Relaxed structures: Ca3SnO

Hydrostatic pressure was applied to Ca3SnO. The atoms and the lattice relaxed at each pressure.

Ca3SnO (Pm-3m), relaxed in r2SCAN+D3(BJ) (VASP):
{"group": "Pm-3m", "cell": {"a": 4.797}, "sites": [["Ca", "3c", 0, 0.5, 0.5], ["O", "1b", 0.5, 0.5, 0.5], ["Sn", "1a", 0, 0, 0]]}

Ca3SnO (Pm-3m), relaxed in mBEEF (VASP):
{"group": "Pm-3m", "cell": {"a": 4.864}, "sites": [["Ca", "3c", 0, 0.5, 0.5], ["O", "1b", 0.5, 0.5, 0.5], ["Sn", "1a", 0, 0, 0]]}

Ca3SnO (Pm-3m), relaxed in r2SCAN50 (VASP):
{"group": "Pm-3m", "cell": {"a": 4.809}, "sites": [["Ca", "3c", 0, 0.5, 0.5], ["O", "1b", 0.5, 0.5, 0.5], ["Sn", "1a", 0, 0, 0]]}

Ca3SnO (Pm-3m), at 0.5 GPa, relaxed in r2SCAN (VASP):
{"group": "Pm-3m", "cell": {"a": 4.813}, "sites": [["Ca", "3c", 0, 0.5, 0.5], ["O", "1b", 0.5, 0.5, 0.5], ["Sn", "1a", 0, 0, 0]]}

Ca3SnO (Pm-3m), at 0.5 GPa, relaxed in PBEsol (Quantum ESPRESSO):
{"group": "Pm-3m", "cell": {"a": 4.759}, "sites": [["Ca", "3c", 0, 0.5, 0.5], ["O", "1b", 0.5, 0.5, 0.5], ["Sn", "1a", 0, 0, 0]]}

Ca3SnO (Pm-3m), at 0.5 GPa, relaxed in LDA (ABINIT):
{"group": "Pm-3m", "cell": {"a": 4.691}, "sites": [["Ca", "3c", 0, 0.5, 0.5], ["O", "1b", 0.5, 0.5, 0.5], ["Sn", "1a", 0, 0, 0]]}

Ca3SnO (Pm-3m), at 0.5 GPa, relaxed in r2SCAN+D3(BJ) (VASP):
{"group": "Pm-3m", "cell": {"a": 4.785}, "sites": [["Ca", "3c", 0, 0.5, 0.5], ["O", "1b", 0.5, 0.5, 0.5], ["Sn", "1a", 0, 0, 0]]}

Ca3SnO (Pm-3m), at 0.5 GPa, relaxed in mBEEF (VASP):
{"group": "Pm-3m", "cell": {"a": 4.85}, "sites": [["Ca", "3c", 0, 0.5, 0.5], ["O", "1b", 0.5, 0.5, 0.5], ["Sn", "1a", 0, 0, 0]]}

Ca3SnO (Pm-3m), at 0.5 GPa, relaxed in HSE06 (VASP):
{"group": "Pm-3m", "cell": {"a": 4.818}, "sites": [["Ca", "3c", 0, 0.5, 0.5], ["O", "1b", 0.5, 0.5, 0.5], ["Sn", "1a", 0, 0, 0]]}

Ca3SnO (Pm-3m), at 0.5 GPa, relaxed in r2SCAN50 (VASP):
{"group": "Pm-3m", "cell": {"a": 4.795}, "sites": [["Ca", "3c", 0, 0.5, 0.5], ["O", "1b", 0.5, 0.5, 0.5], ["Sn", "1a", 0, 0, 0]]}

Ca3SnO (Pm-3m), at 0.5 GPa, relaxed in optB88-vdW (SIESTA):
{"group": "Pm-3m", "cell": {"a": 4.803}, "sites": [["Ca", "3c", 0, 0.5, 0.5], ["O", "1b", 0.5, 0.5, 0.5], ["Sn", "1a", 0, 0, 0]]}

Ca3SnO (Pm-3m), at 1 GPa, relaxed in r2SCAN (VASP):
{"group": "Pm-3m", "cell": {"a": 4.801}, "sites": [["Ca", "3c", 0, 0.5, 0.5], ["O", "1b", 0.5, 0.5, 0.5], ["Sn", "1a", 0, 0, 0]]}

Ca3SnO (Pm-3m), at 1 GPa, relaxed in PBEsol (Quantum ESPRESSO):
{"group": "Pm-3m", "cell": {"a": 4.746}, "sites": [["Ca", "3c", 0, 0.5, 0.5], ["O", "1b", 0.5, 0.5, 0.5], ["Sn", "1a", 0, 0, 0]]}

Ca3SnO (Pm-3m), at 1 GPa, relaxed in LDA (ABINIT):
{"group": "Pm-3m", "cell": {"a": 4.68}, "sites": [["Ca", "3c", 0, 0.5, 0.5], ["O", "1b", 0.5, 0.5, 0.5], ["Sn", "1a", 0, 0, 0]]}

Ca3SnO (Pm-3m), at 1 GPa, relaxed in r2SCAN+D3(BJ) (VASP):
{"group": "Pm-3m", "cell": {"a": 4.773}, "sites": [["Ca", "3c", 0, 0.5, 0.5], ["O", "1b", 0.5, 0.5, 0.5], ["Sn", "1a", 0, 0, 0]]}

Ca3SnO (Pm-3m), at 1 GPa, relaxed in mBEEF (VASP):
{"group": "Pm-3m", "cell": {"a": 4.837}, "sites": [["Ca", "3c", 0, 0.5, 0.5], ["O", "1b", 0.5, 0.5, 0.5], ["Sn", "1a", 0, 0, 0]]}

Ca3SnO (Pm-3m), at 1 GPa, relaxed in HSE06 (VASP):
{"group": "Pm-3m", "cell": {"a": 4.806}, "sites": [["Ca", "3c", 0, 0.5, 0.5], ["O", "1b", 0.5, 0.5, 0.5], ["Sn", "1a", 0, 0, 0]]}

Ca3SnO (Pm-3m), at 1 GPa, relaxed in r2SCAN50 (VASP):
{"group": "Pm-3m", "cell": {"a": 4.784}, "sites": [["Ca", "3c", 0, 0.5, 0.5], ["O", "1b", 0.5, 0.5, 0.5], ["Sn", "1a", 0, 0, 0]]}

Ca3SnO (Pm-3m), at 1 GPa, relaxed in optB88-vdW (SIESTA):
{"group": "Pm-3m", "cell": {"a": 4.79}, "sites": [["Ca", "3c", 0, 0.5, 0.5], ["O", "1b", 0.5, 0.5, 0.5], ["Sn", "1a", 0, 0, 0]]}

Ca3SnO (Pm-3m), at 2 GPa, relaxed in r2SCAN (VASP):
{"group": "Pm-3m", "cell": {"a": 4.777}, "sites": [["Ca", "3c", 0, 0.5, 0.5], ["O", "1b", 0.5, 0.5, 0.5], ["Sn", "1a", 0, 0, 0]]}

Ca3SnO (Pm-3m), at 2 GPa, relaxed in PBEsol (Quantum ESPRESSO):
{"group": "Pm-3m", "cell": {"a": 4.722}, "sites": [["Ca", "3c", 0, 0.5, 0.5], ["O", "1b", 0.5, 0.5, 0.5], ["Sn", "1a", 0, 0, 0]]}

Ca3SnO (Pm-3m), at 2 GPa, relaxed in LDA (ABINIT):
{"group": "Pm-3m", "cell": {"a": 4.659}, "sites": [["Ca", "3c", 0, 0.5, 0.5], ["O", "1b", 0.5, 0.5, 0.5], ["Sn", "1a", 0, 0, 0]]}

Ca3SnO (Pm-3m), at 2 GPa, relaxed in r2SCAN+D3(BJ) (VASP):
{"group": "Pm-3m", "cell": {"a": 4.749}, "sites": [["Ca", "3c", 0, 0.5, 0.5], ["O", "1b", 0.5, 0.5, 0.5], ["Sn", "1a", 0, 0, 0]]}

Ca3SnO (Pm-3m), at 2 GPa, relaxed in mBEEF (VASP):
{"group": "Pm-3m", "cell": {"a": 4.812}, "sites": [["Ca", "3c", 0, 0.5, 0.5], ["O", "1b", 0.5, 0.5, 0.5], ["Sn", "1a", 0, 0, 0]]}

Ca3SnO (Pm-3m), at 2 GPa, relaxed in HSE06 (VASP):
{"group": "Pm-3m", "cell": {"a": 4.781}, "sites": [["Ca", "3c", 0, 0.5, 0.5], ["O", "1b", 0.5, 0.5, 0.5], ["Sn", "1a", 0, 0, 0]]}

Ca3SnO (Pm-3m), at 2 GPa, relaxed in r2SCAN50 (VASP):
{"group": "Pm-3m", "cell": {"a": 4.761}, "sites": [["Ca", "3c", 0, 0.5, 0.5], ["O", "1b", 0.5, 0.5, 0.5], ["Sn", "1a", 0, 0, 0]]}

Ca3SnO (Pm-3m), at 2 GPa, relaxed in optB88-vdW (SIESTA):
{"group": "Pm-3m", "cell": {"a": 4.766}, "sites": [["Ca", "3c", 0, 0.5, 0.5], ["O", "1b", 0.5, 0.5, 0.5], ["Sn", "1a", 0, 0, 0]]}
